Relaxed structures: Fe4Pt5Ni

The amount of Mn in Fe4Pt5Ni was varied, by putting it in place of one Pt atom (site 3 of 3) in cells of 20 and 10 atoms. In each cell the atoms and the lattice relaxed.

Fe4Pt5Ni (P4/mmm), spin-polarized, relaxed in HSEsol:
{"group": "P4/mmm", "cell": {"a": 2.714, "c": 18.506}, "sites": [["Fe", "2g", 0, 0, 0.1978], ["Fe", "2g", 0, 0, 0.3996], ["Ni", "1a", 0, 0, 0], ["Pt", "1d", 0.5, 0.5, 0.5], ["Pt", "2h", 0.5, 0.5, 0.0968], ["Pt", "2h", 0.5, 0.5, 0.2989]]}

Fe4Pt5Ni (P4/mmm), spin-polarized, relaxed in HSE06:
{"group": "P4/mmm", "cell": {"a": 2.757, "c": 18.547}, "sites": [["Fe", "2g", 0, 0, 0.1978], ["Fe", "2g", 0, 0, 0.3996], ["Ni", "1a", 0, 0, 0], ["Pt", "1d", 0.5, 0.5, 0.5], ["Pt", "2h", 0.5, 0.5, 0.0969], ["Pt", "2h", 0.5, 0.5, 0.2988]]}

Mn substituting for Pt (site 3 of 3) in Fe4Pt5Ni (P4/mmm), 10% Mn, spin-polarized, relaxed in r2SCAN:
20
Lattice="-2.7084 2.7084 0 -2.7084 -2.7084 0 2.7084 0 18.7192" pbc="T T T"
Pt -1.354 -1.354 1.787
Pt -1.354 1.354 1.824
Fe -2.708 0 3.659
Fe 0 0 3.659
Mn -1.354 -1.354 5.585
Pt -1.354 1.354 5.589
Fe -2.708 0 7.514
Fe 0 0 7.514
Pt -1.354 -1.354 9.371
Pt -1.354 1.354 9.381
Fe -2.708 0 11.261
Fe 0 0 11.261
Pt -1.354 -1.354 13.141
Pt -1.354 1.354 13.141
Fe -2.708 0 15.022
Fe 0 0 15.022
Pt -1.354 -1.354 16.874
Pt -1.354 1.354 16.898
Ni -2.708 0 18.703
Ni 0 0 18.703

Mn substituting for Pt (site 3 of 3) in Fe4Pt5Ni (P4/mmm), 10% Mn, spin-polarized, relaxed in PBEsol:
20
Lattice="-2.6649 2.6649 0 -2.6649 -2.6649 0 2.6649 0 18.5845" pbc="T T T"
Ni -2.665 0 0.002
Ni 0 0 0.002
Pt -1.332 -1.332 1.833
Pt -1.332 1.332 1.843
Fe -2.665 0 3.665
Fe 0 0 3.665
Mn -1.332 -1.332 5.542
Pt -1.332 1.332 5.542
Fe -2.665 0 7.427
Fe 0 0 7.427
Pt -1.332 -1.332 9.283
Pt -1.332 1.332 9.286
Fe -2.665 0 11.167
Fe 0 0 11.167
Pt -1.332 -1.332 13.039
Pt -1.332 1.332 13.038
Fe -2.665 0 14.912
Fe 0 0 14.912
Pt -1.332 -1.332 16.755
Pt -1.332 1.332 16.755

Mn substituting for Pt (site 3 of 3) in Fe4Pt5Ni (P4/mmm), 20% Mn, spin-polarized, relaxed in r2SCAN:
10
Lattice="2.7267 0 0 0 2.7267 0 0 0 18.3522" pbc="T T T"
Ni 0 0 0.027
Pt 1.363 1.363 1.837
Fe 0 0 3.655
Mn 1.363 1.363 5.481
Fe 0 0 7.293
Pt 1.363 1.363 9.13
Fe 0 0 10.994
Pt 1.363 1.363 12.862
Fe 0 0 14.728
Pt 1.363 1.363 16.578

Mn substituting for Pt (site 3 of 3) in Fe4Pt5Ni (P4/mmm), 20% Mn, spin-polarized, relaxed in PBEsol (doubtful):
10
Lattice="2.6448 0 0 0 2.6448 0 0 0 18.181" pbc="T T T"
Ni 0 0 0.11
Pt 1.322 1.322 1.957
Fe 0 0 3.807
Mn 1.322 1.322 5.429
Fe 0 0 7.048
Pt 1.322 1.322 8.926
Fe 0 0 10.817
Pt 1.322 1.322 12.696
Fe 0 0 14.584
Pt 1.322 1.322 16.441

Mn substituting for Pt (site 3 of 3) in Fe4Pt5Ni (P4/mmm), 20% Mn, spin-polarized, relaxed in HSEsol:
10
Lattice="2.7179 0 0 0 2.7179 0 0 0 18.4661" pbc="T T T"
Pt 1.359 1.359 1.787
Fe 0 0 3.623
Mn 1.359 1.359 5.535
Fe 0 0 7.402
Pt 1.359 1.359 9.235
Fe 0 0 11.09
Pt 1.359 1.359 12.943
Fe 0 0 14.809
Pt 1.359 1.359 16.679
Ni 0 0 18.462

Mn substituting for Pt (site 3 of 3) in Fe4Pt5Ni (P4/mmm), 20% Mn, spin-polarized, relaxed in HSE06:
10
Lattice="2.7506 0 0 0 2.7506 0 0 0 18.6649" pbc="T T T"
Pt 1.375 1.375 1.792
Fe 0 0 3.635
Mn 1.375 1.375 5.602
Fe 0 0 7.512
Pt 1.375 1.375 9.356
Fe 0 0 11.222
Pt 1.375 1.375 13.084
Fe 0 0 14.962
Pt 1.375 1.375 16.844
Ni 0 0 18.649
